Relaxed structures: LuVO4

In LuVO4, one V atom in 4 was replaced by Sb or Au. All runs used one cell of 24 atoms, in which the atoms and the lattice relaxed.

LuVO4 (started in I41/a), relaxed in SG4 (VASP):
{"group": "C2/c", "cell": {"a": 7.02, "b": 10.969, "c": 4.964, "beta": 134.99}, "sites": [["Lu", "4e", 0, 0.125, 0.75], ["O", "8f", 0.1502, 0.2933, 0.1436], ["O", "8f", 0.2433, 0.0433, 0.343], ["V", "4e", 0, 0.3751, 0.25]]}

LuVO4 (started in I41/a), relaxed in r2SCANh+SOC (our DFT code):
{"group": "C2/c", "cell": {"a": 7.011, "b": 10.981, "c": 4.958, "beta": 134.98}, "sites": [["Lu", "4e", 0, 0.125, 0.75], ["O", "8f", 0.1492, 0.2941, 0.1438], ["O", "8f", 0.2445, 0.0441, 0.3451], ["V", "4e", 0, 0.3751, 0.25]]}

Sb substituting for V in LuVO4 (I41/a), 1 in 4, relaxed in HSE06 (our DFT code):
24
Lattice="2.5142 -2.5128 5.5121 -2.5142 2.5128 5.5121 -5.0273 -5.0244 0" pbc="T T T"
O -1.112 -0.808 1.813
O -3.771 -4.258 1.878
V -2.513 -5.025 2.762
O -3.272 -6.275 3.653
O -1.754 -3.774 3.653
O -3.325 -1.407 3.679
O -1.703 1.407 3.679
O -0.805 -1.228 4.58
O -4.274 -3.783 4.654
Lu -7.516 -2.493 5.513
Lu -2.539 -2.531 5.513
V -5.005 0.003 5.514
V -0.023 -0.002 5.514
O -3.816 -5.824 6.425
O -1.211 -4.225 6.425
O -3.764 -0.762 6.39
O -1.264 0.763 6.39
O -1.402 -1.704 7.326
O -3.77 -3.278 7.39
Lu -2.513 -5.025 8.266
Sb 0 -2.512 8.262
Lu -2.514 0 8.266
O -1.709 -1.284 10.092
O -3.267 -3.754 10.166

Sb substituting for V in LuVO4 (I41/a), 1 in 4, relaxed in PBEsol (our DFT code):
24
Lattice="2.5049 -2.5047 5.4576 -2.5049 2.5047 5.4576 -5.0136 -5.0131 0" pbc="T T T"
O -3.771 -4.229 1.845
O -1.106 -0.829 1.773
V -2.508 -5.012 2.735
Lu -0.001 -2.506 2.729
Sb -2.506 -0.001 2.732
O -3.286 -6.269 3.632
O -1.73 -3.756 3.632
O -3.34 -1.415 3.664
O -1.672 1.413 3.664
O -0.829 -1.23 4.515
O -4.244 -3.766 4.592
Lu -2.486 -7.491 5.46
Lu -2.53 -2.533 5.46
V -4.983 -0.002 5.459
V -0.029 0 5.459
O -3.741 -0.787 6.346
O -1.271 0.785 6.346
O -3.8 -5.826 6.374
O -1.216 -4.199 6.374
O -1.401 -1.677 7.231
O -3.749 -3.291 7.303
Lu -2.508 -5.012 8.179
O -3.276 -3.754 10.049
O -1.678 -1.277 9.972

Sb substituting for V in LuVO4 (I41/a), 1 in 4, relaxed in r2SCAN (our DFT code):
24
Lattice="2.5122 -2.5118 5.4849 -2.5122 2.5118 5.4849 -5.0268 -5.0261 0" pbc="T T T"
O -1.113 -0.822 1.794
O -3.778 -4.245 1.859
V -2.514 -5.025 2.749
Sb -2.513 -0.001 2.742
O -3.29 -6.284 3.644
O -1.739 -3.767 3.644
O -3.339 -1.409 3.672
O -1.687 1.408 3.672
O -0.82 -1.235 4.548
O -4.258 -3.777 4.618
Lu -7.515 -2.493 5.487
Lu -2.538 -2.535 5.487
V -5.002 0 5.485
V -0.024 -0.001 5.485
O -3.806 -5.835 6.4
O -1.222 -4.216 6.4
O -3.757 -0.781 6.371
O -1.269 0.779 6.371
O -3.762 -3.294 7.344
O -1.4 -1.691 7.279
Lu -2.514 -5.025 8.224
Lu -2.513 -0.001 8.226
O -1.693 -1.278 10.033
O -3.282 -3.762 10.103

Sb substituting for V in LuVO4 (I41/a), 1 in 4, relaxed in SG4 (VASP):
24
Lattice="2.5098 -2.5105 5.4695 -2.5098 2.5105 5.4695 -5.0267 -5.0279 0" pbc="T T T"
O -1.109 -0.831 1.774
O -3.78 -4.243 1.85
V -2.515 -5.026 2.743
Lu -0.002 -2.512 2.734
Sb -2.512 -0.002 2.741
O -3.294 -6.284 3.642
O -1.736 -3.768 3.642
O -3.349 -1.422 3.674
O -1.674 1.418 3.674
O -0.836 -1.227 4.518
O -4.256 -3.779 4.604
Lu -2.494 -7.511 5.472
Lu -2.536 -2.542 5.472
V -4.991 -0.003 5.47
V -0.032 -0.001 5.47
O -3.817 -5.843 6.39
O -1.213 -4.209 6.39
O -3.75 -0.789 6.361
O -1.273 0.785 6.361
O -1.404 -1.683 7.243
O -3.76 -3.299 7.32
Lu -2.515 -5.026 8.197
O -1.677 -1.287 9.987
O -3.284 -3.763 10.073

Sb substituting for V in LuVO4 (I41/a), 1 in 4, relaxed in r2SCAN+rVV10 (our DFT code):
24
Lattice="2.5052 -2.5046 5.4592 -2.5052 2.5046 5.4592 -5.0123 -5.011 0" pbc="T T T"
Lu -4.989 -4.988 0.002
O -3.768 -4.228 1.846
O -1.112 -0.824 1.78
V -2.507 -5.011 2.736
Lu 0 -2.505 2.729
Sb -2.506 0 2.729
O -3.284 -6.265 3.632
O -1.729 -3.756 3.632
O -3.334 -1.404 3.661
O -1.678 1.403 3.661
O -0.823 -1.232 4.522
O -4.242 -3.766 4.591
Lu -2.53 -2.529 5.461
V -4.986 -0.001 5.46
V -0.025 0 5.46
O -3.746 -0.784 6.346
O -1.266 0.783 6.346
O -3.796 -5.821 6.375
O -1.218 -4.2 6.375
O -1.394 -1.681 7.239
O -3.751 -3.289 7.305
Lu -2.507 -5.011 8.185
O -1.683 -1.274 9.982
O -3.276 -3.751 10.05

Sb substituting for V in LuVO4 (I41/a), 1 in 4, relaxed in r2SCANh+SOC (our DFT code):
24
Lattice="2.5075 -2.5064 5.4786 -2.5075 2.5064 5.4786 -5.015 -5.0127 0" pbc="T T T"
O -1.112 -0.815 1.795
O -3.766 -4.238 1.859
V -2.507 -5.013 2.745
O -3.276 -6.264 3.638
O -1.739 -3.761 3.638
O -3.326 -1.402 3.665
O -1.689 1.403 3.665
O -0.813 -1.229 4.546
O -4.253 -3.77 4.616
Lu -7.498 -2.486 5.48
Lu -2.532 -2.527 5.48
V -4.992 0.001 5.48
V -0.023 -0.001 5.48
O -3.801 -5.818 6.391
O -1.214 -4.208 6.391
O -3.752 -0.773 6.36
O -1.263 0.773 6.36
O -3.757 -3.281 7.338
O -1.396 -1.691 7.274
Lu -2.507 -5.013 8.216
Sb 0 -2.506 8.214
Lu -2.508 0 8.216
O -1.695 -1.277 10.025
O -3.269 -3.749 10.094

Au substituting for V in LuVO4 (I41/a), 1 in 4, relaxed in HSE06 (our DFT code):
24
Lattice="2.7095 -2.5265 5.438 -2.7095 2.5265 5.438 -5.016 -4.653 0" pbc="T T T"
V -2.48 -2.381 0.131
O -3.649 -3.816 1.758
O -0.88 -0.737 1.966
Lu -5.132 -2.221 2.745
Lu 0.086 -2.421 2.853
O -3.15 -5.887 3.619
O -1.694 -3.608 3.619
O -3.354 -1.142 3.554
O -1.893 1.352 3.554
O -4.311 -3.463 4.572
O -0.747 -1.173 4.67
Lu -2.56 -2.223 5.429
Lu -2.687 2.433 5.429
V -5.074 -4.588 5.569
O -3.885 -0.623 6.32
O -1.362 0.833 6.32
O -0.943 -3.794 6.438
O 1.115 -1.048 6.438
O -3.905 -3.153 7.196
O -1.657 -1.579 7.404
Au 0.086 -2.421 7.682
V -5.132 -2.221 8.044
O -3.243 -3.507 10.01
O -1.791 -1.143 10.108

Au substituting for V in LuVO4 (I41/a), 1 in 4, relaxed in PBEsol (our DFT code):
24
Lattice="2.7129 -2.5316 5.367 -2.7129 2.5316 5.367 -4.9798 -4.6169 0" pbc="T T T"
V -2.471 -2.394 0.158
O -3.63 -3.732 1.699
O -0.868 -0.747 1.939
Lu 0.097 -2.415 2.833
O -3.351 -1.139 3.539
O -1.881 1.373 3.539
O -3.117 -5.852 3.576
O -1.669 -3.594 3.576
O -4.275 -3.422 4.475
O -0.738 -1.164 4.618
Lu -2.532 -2.219 5.347
Lu -2.701 2.452 5.347
V -5.028 -4.521 5.525
O -3.826 -5.682 6.344
O -0.96 -3.765 6.344
O -3.863 -0.657 6.277
O -1.369 0.89 6.277
O -3.87 -3.183 7.066
O -1.652 -1.55 7.306
Au 0.097 -2.415 7.584
V -5.106 -2.192 7.893
Lu -2.393 -4.723 8.067
O -3.225 -3.493 9.842
O -1.782 -1.134 9.985

Au substituting for V in LuVO4 (I41/a), 1 in 4, relaxed in r2SCAN (our DFT code):
24
Lattice="2.7123 -2.533 5.401 -2.7123 2.533 5.401 -5.0063 -4.649 0" pbc="T T T"
V -2.484 -2.395 0.143
O -3.648 -3.782 1.725
O -0.871 -0.75 1.95
Lu 0.09 -2.424 2.845
O -3.145 -5.887 3.6
O -1.681 -3.609 3.6
O -3.361 -1.149 3.553
O -1.884 1.368 3.553
O -4.296 -3.45 4.514
O -0.748 -1.176 4.644
Lu -2.551 -2.231 5.386
Lu -2.694 2.45 5.386
V -5.055 -4.568 5.544
O -3.881 -0.648 6.301
O -1.364 0.867 6.301
O -3.856 -5.703 6.386
O -0.97 -3.793 6.386
O -3.891 -3.182 7.126
O -1.662 -1.564 7.351
Au 0.09 -2.424 7.634
V -5.126 -2.215 7.968
Lu -2.413 -4.748 8.12
O -3.243 -3.513 9.915
O -1.785 -1.138 10.045

Au substituting for V in LuVO4 (I41/a), 1 in 4, relaxed in SG4 (VASP):
24
Lattice="2.7278 -2.538 5.3785 -2.7278 2.538 5.3785 -4.9894 -4.6094 0" pbc="T T T"
V -2.479 -2.396 0.174
O -3.632 -3.718 1.693
O -0.874 -0.744 1.945
Lu 0.102 -2.416 2.839
O -3.356 -1.137 3.544
O -1.896 1.381 3.544
O -3.113 -5.847 3.576
O -1.673 -3.595 3.576
O -4.287 -3.417 4.485
O -0.731 -1.158 4.635
Lu -2.535 -2.215 5.358
Lu -2.717 2.459 5.358
V -5.034 -4.508 5.552
O -3.876 -0.657 6.297
O -1.376 0.901 6.297
O -3.826 -5.68 6.358
O -0.96 -3.762 6.358
O -3.882 -3.186 7.072
O -1.65 -1.55 7.324
Au 0.102 -2.416 7.596
V -5.121 -2.183 7.896
Lu -2.393 -4.721 8.081
O -3.227 -3.486 9.864
O -1.794 -1.136 10.013

Au substituting for V in LuVO4 (I41/a), 1 in 4, relaxed in r2SCAN+rVV10 (our DFT code):
24
Lattice="2.7102 -2.5269 5.371 -2.7102 2.5269 5.371 -4.99 -4.6245 0" pbc="T T T"
V -2.477 -2.392 0.149
O -3.635 -3.746 1.704
O -0.866 -0.741 1.946
Lu 0.093 -2.414 2.833
O -3.353 -1.139 3.54
O -1.882 1.364 3.54
O -3.128 -5.858 3.581
O -1.676 -3.596 3.581
O -4.284 -3.43 4.478
O -0.743 -1.169 4.623
Lu -2.539 -2.226 5.356
Lu -2.695 2.451 5.356
V -5.038 -4.534 5.52
O -3.834 -5.677 6.344
O -0.971 -3.776 6.344
O -3.87 -0.652 6.28
O -1.365 0.877 6.28
O -3.879 -3.18 7.075
O -1.658 -1.561 7.317
Au 0.093 -2.414 7.591
V -5.112 -2.2 7.91
Lu -2.402 -4.727 8.067
O -3.231 -3.497 9.849
O -1.782 -1.133 9.994

Au substituting for V in LuVO4 (I41/a), 1 in 4, relaxed in r2SCANh+SOC (our DFT code):
24
Lattice="2.7058 -2.5251 5.3968 -2.7058 2.5251 5.3968 -4.9971 -4.6375 0" pbc="T T T"
V -2.478 -2.385 0.14
O -3.638 -3.781 1.728
O -0.877 -0.744 1.951
Lu 0.089 -2.417 2.839
O -3.345 -1.143 3.542
O -1.888 1.36 3.542
O -3.137 -5.87 3.594
O -1.683 -3.6 3.594
O -4.292 -3.445 4.517
O -0.744 -1.17 4.641
Lu -2.548 -2.224 5.384
Lu -2.686 2.44 5.384
V -5.047 -4.561 5.537
O -3.875 -0.639 6.291
O -1.359 0.855 6.291
O -3.86 -5.688 6.383
O -0.96 -3.783 6.383
O -3.887 -3.165 7.125
O -1.651 -1.564 7.348
Au 0.089 -2.417 7.627
V -5.115 -2.21 7.967
Lu -2.41 -4.735 8.114
O -3.233 -3.501 9.914
O -1.784 -1.138 10.038
